Relaxed structures: Sr2Ru2O7

In Sr2Ru2O7, one O atom in 28 (next to 4 Sr) was replaced by N, Cl or Se. All runs used one cell of 44 atoms, in which the atoms and the lattice relaxed.

Sr2Ru2O7 (I41/amd), spin-polarized, relaxed in PBEsol:
{"group": "I4_1/amd", "origin": 2, "cell": {"a": 7.319, "c": 10.349}, "sites": [["O", "4b", 0, 0.25, 0.375], ["O", "8e", 0, 0.25, 0.0634], ["O", "16g", 0.1886, 0.0614, 0.875], ["Ru", "8c", 0, 0, 0], ["Sr", "8d", 0, 0, 0.5]]}

Sr2Ru2O7 (started in I41/amd), spin-polarized, relaxed in r2SCAN (doubtful):
{"group": "Fd-3m", "origin": 2, "cell": {"a": 10.467}, "sites": [["O", "8b", 0.125, 0.125, 0.625], ["O", "48f", 0.065, 0.375, 0.375], ["Ru", "16c", 0, 0, 0], ["Sr", "16d", 0, 0, 0.5]]}

Sr2Ru2O7 (started in I41/amd), spin-polarized, relaxed in HSE06 (doubtful):
{"group": "Fd-3m", "origin": 2, "cell": {"a": 10.421}, "sites": [["O", "8a", 0.125, 0.125, 0.125], ["O", "48f", 0.0628, 0.375, 0.875], ["Ru", "16d", 0, 0, 0.5], ["Sr", "16c", 0, 0, 0]]}

N substituting for O (next to 4 Sr) in Sr2Ru2O7 (I41/amd), 1 in 28, spin-polarized, relaxed in PBEsol:
{"group": "P-4m2", "cell": {"a": 7.326, "c": 10.356}, "sites": [["N", "1b", 0.5, 0.5, 0], ["O", "1d", 0, 0, 0.5], ["O", "2e", 0, 0, 0.1862], ["O", "2f", 0.5, 0.5, 0.3071], ["O", "2g", 0, 0.5, 0.0606], ["O", "2g", 0, 0.5, 0.4382], ["O", "2g", 0, 0.5, 0.7515], ["O", "4h", 0.1908, 0.1908, 0], ["O", "4i", 0.3124, 0.3124, 0.5], ["O", "8l", 0.1895, 0.3107, 0.2502], ["Ru", "4j", 0, 0.2501, 0.1244], ["Ru", "4k", 0.2493, 0.5, 0.3751], ["Sr", "4j", 0, 0.2484, 0.6235], ["Sr", "4k", 0.2467, 0.5, 0.8688]]}

N substituting for O (next to 4 Sr) in Sr2Ru2O7 (I41/amd), 1 in 28, spin-polarized, relaxed in r2SCAN (doubtful):
{"group": "P-4m2", "cell": {"a": 7.41, "c": 10.468}, "sites": [["N", "1b", 0.5, 0.5, 0], ["O", "1d", 0, 0, 0.5], ["O", "2e", 0, 0, 0.1893], ["O", "2f", 0.5, 0.5, 0.3075], ["O", "2g", 0, 0.5, 0.0582], ["O", "2g", 0, 0.5, 0.4403], ["O", "2g", 0, 0.5, 0.7512], ["O", "4h", 0.1918, 0.1918, 0], ["O", "4i", 0.3101, 0.3101, 0.5], ["O", "8l", 0.1909, 0.3095, 0.2497], ["Ru", "4j", 0, 0.2502, 0.1245], ["Ru", "4k", 0.2497, 0.5, 0.3747], ["Sr", "4j", 0, 0.248, 0.6229], ["Sr", "4k", 0.2444, 0.5, 0.8688]]}

N substituting for O (next to 4 Sr) in Sr2Ru2O7 (I41/amd), 1 in 28, spin-polarized, relaxed in HSE06 (doubtful):
{"group": "P-4m2", "cell": {"a": 7.379, "c": 10.422}, "sites": [["N", "1b", 0.5, 0.5, 0], ["O", "1d", 0, 0, 0.5], ["O", "2e", 0, 0, 0.1872], ["O", "2f", 0.5, 0.5, 0.309], ["O", "2g", 0, 0.5, 0.0601], ["O", "2g", 0, 0.5, 0.4389], ["O", "2g", 0, 0.5, 0.7503], ["O", "4h", 0.1902, 0.1902, 0], ["O", "4i", 0.3118, 0.3118, 0.5], ["O", "8l", 0.1893, 0.3111, 0.25], ["Ru", "4j", 0, 0.2501, 0.1243], ["Ru", "4k", 0.2497, 0.5, 0.3746], ["Sr", "4j", 0, 0.2483, 0.6228], ["Sr", "4k", 0.2443, 0.5, 0.8679]]}

Cl substituting for O (next to 4 Sr) in Sr2Ru2O7 (I41/amd), 1 in 28, spin-polarized, relaxed in PBEsol (doubtful):
44
Lattice="-5.2106 0.055 5.2215 -5.2102 0.0547 -5.2211 0.1098 -10.4189 -0.0003" pbc="T T T"
Sr -3.902 -3.794 -3.899
O -5.278 -10.246 -3.321
O -4.47 -7.761 -2.654
O -7.739 -7.729 -2.602
O -7.752 -4.497 -2.585
O -5.769 -2.485 -2.595
O -5.125 -5.123 -1.963
Cl -2.584 -2.575 -1.873
Sr -4.289 -0.789 -1.462
Ru -3.829 -6.462 -1.356
Sr -6.542 -9.006 -1.253
Sr -8.937 -6.453 -1.252
Ru -6.445 -3.826 -1.312
O -2.529 -7.784 -0.689
O -7.795 -2.52 -0.584
O -5.119 -7.119 -0.061
O -3.084 -5.156 -0.072
O -2.084 0.007 -0.072
O -7.046 -5.114 0.014
O -5.139 -3.165 -0.003
O -0.029 -1.984 -0.003
O -8.542 0.073 0.015
O -5.29 -10.262 0.152
O -10.189 -5.196 0.152
O -7.739 -7.729 0.605
O -2.584 -2.574 0.853
Ru -9.059 -8.977 1.238
Ru -6.419 -6.481 1.237
Ru -3.807 -3.877 1.245
Ru -1.361 -1.272 1.245
Sr -3.792 -9.068 1.311
Sr -1.267 -6.5 1.311
Sr -6.478 -1.299 1.322
O -4.989 -5.267 1.9
O -7.75 -9.714 2.538
O -7.729 -5.744 2.538
O -5.798 -7.752 2.568
O -4.611 -2.608 2.625
O -2.626 -0.596 2.636
O -5.254 0.029 3.259
Sr -6.088 -4.306 3.758
Ru -6.439 -9.051 3.866
Ru -3.933 -1.269 3.91
O -5.149 -8.395 5.161

Se substituting for O (next to 4 Sr) in Sr2Ru2O7 (I41/amd), 1 in 28, spin-polarized, relaxed in PBEsol (doubtful):
44
Lattice="-5.2127 0 5.2127 -5.2505 0.0489 -5.2505 0.0491 -10.3475 0.049" pbc="T T T"
Ru -6.563 -1.121 -3.874
O -5.17 -10.225 -3.225
O -5.631 -2.519 -2.742
O -7.785 -4.34 -2.574
O -4.487 -7.65 -2.538
O -7.751 -0.559 -2.54
O -5.163 -5.182 -1.905
Ru -9.085 -1.121 -1.352
Sr -3.923 -1.191 -1.3
Sr -6.422 -8.794 -1.211
Ru -6.445 -3.92 -1.234
Ru -3.798 -6.438 -1.12
O -2.556 -7.783 -0.55
O -7.953 -2.519 -0.42
O -5.263 -0.003 -0.052
O -1.898 -10.322 0.038
O -8.436 -10.225 0.041
O -7.116 -5.182 0.048
O -3.224 -5.035 0.046
O -5.207 -3.11 0.004
O -10.354 -8.216 0.07
O -10.364 -1.908 0.06
O -5.053 -7.111 0.158
O -2.59 -2.454 0.592
O -7.749 -7.65 0.724
Sr -1.535 -6.37 1.215
Se -9.217 -2.767 1.206
Sr -9.14 -5.673 1.284
Sr -6.511 -1.191 1.289
Sr -3.824 -9.128 1.387
Ru -9.062 -8.989 1.361
Ru -6.331 -6.438 1.413
Ru -3.857 -3.753 1.354
O -5.166 -5.035 1.987
O -2.569 -7.746 2.642
O -4.619 -2.454 2.621
O -7.756 -9.747 2.668
O -5.761 -7.783 2.655
O -7.531 -5.73 2.893
O -5.173 -10.322 3.313
Sr -3.995 -6.369 3.675
Sr -6.553 -3.715 3.871
Ru -6.427 -9.016 3.997
O -5.387 -5.05 5.036
